Relaxed structures: CaSn2Sb

One point defect at a time was put into CaSn2Sb: Sn vacancy; Sb-on-Sn antisite. The perfect cell has 32 atoms. Its lattice was held, and the atoms relaxed.

CaSn2Sb (P4/mmm), relaxed in PBEsol:
{"group": "P4/mmm", "cell": {"a": 4.597, "c": 4.946}, "sites": [["Ca", "1a", 0, 0, 0], ["Sb", "1c", 0.5, 0.5, 0], ["Sn", "2e", 0, 0.5, 0.5]]}

A neutral Sn vacancy in CaSn2Sb (P4/mmm), 32-atom cell, relaxed in r2SCAN:
{"group": "Fmmm", "cell": {"a": 10.052, "b": 18.562, "c": 18.562}, "sites": [["Ca", "16j", 0.25, 0.25, 0.1259], ["Ca", "16n", 0.2411, 0, 0.3774], ["Sb", "16k", 0.25, 0.1236, 0.25], ["Sb", "16o", 0.2312, 0.1258, 0.5], ["Sn", "4a", 0, 0, 0], ["Sn", "8c", 0, 0.25, 0.25], ["Sn", "8h", 0, 0.2489, 0], ["Sn", "8i", 0, 0, 0.2482], ["Sn", "16m", 0, 0.1223, 0.1253], ["Sn", "16m", 0, 0.1252, 0.3821]]}

A neutral Sn vacancy in CaSn2Sb (P4/mmm), 32-atom cell, relaxed in PBEsol:
{"group": "Fmmm", "cell": {"a": 9.892, "b": 18.387, "c": 18.387}, "sites": [["Ca", "16j", 0.25, 0.25, 0.1252], ["Ca", "16n", 0.2446, 0, 0.3769], ["Sb", "16k", 0.25, 0.1242, 0.25], ["Sb", "16o", 0.2372, 0.125, 0.5], ["Sn", "4a", 0, 0, 0], ["Sn", "8c", 0, 0.25, 0.25], ["Sn", "8h", 0, 0.2492, 0], ["Sn", "8i", 0, 0, 0.2496], ["Sn", "16m", 0, 0.1236, 0.1242], ["Sn", "16m", 0, 0.1241, 0.3796]]}

A neutral Sb-on-Sn antisite in CaSn2Sb (P4/mmm), 32-atom cell, relaxed in r2SCAN:
{"group": "Fmmm", "cell": {"a": 10.052, "b": 18.562, "c": 18.562}, "sites": [["Ca", "16j", 0.25, 0.25, 0.1268], ["Ca", "16n", 0.2484, 0, 0.3794], ["Sb", "4b", 0, 0, 0.5], ["Sb", "16k", 0.25, 0.1231, 0.25], ["Sb", "16o", 0.2382, 0.129, 0], ["Sn", "4a", 0, 0, 0], ["Sn", "8c", 0, 0.25, 0.25], ["Sn", "8h", 0, 0.2468, 0], ["Sn", "8i", 0, 0, 0.2529], ["Sn", "16m", 0, 0.1247, 0.1279], ["Sn", "16m", 0, 0.1259, 0.3766]]}

A neutral Sb-on-Sn antisite in CaSn2Sb (P4/mmm), 32-atom cell, relaxed in PBEsol:
{"group": "Fmmm", "cell": {"a": 9.892, "b": 18.387, "c": 18.387}, "sites": [["Ca", "16j", 0.25, 0.25, 0.1261], ["Ca", "16n", 0.2482, 0, 0.3776], ["Sb", "4b", 0, 0, 0.5], ["Sb", "16k", 0.25, 0.1239, 0.25], ["Sb", "16o", 0.2443, 0.1274, 0], ["Sn", "4a", 0, 0, 0], ["Sn", "8c", 0, 0.25, 0.25], ["Sn", "8h", 0, 0.2478, 0], ["Sn", "8i", 0, 0, 0.2518], ["Sn", "16m", 0, 0.1247, 0.1267], ["Sn", "16m", 0, 0.1259, 0.3758]]}
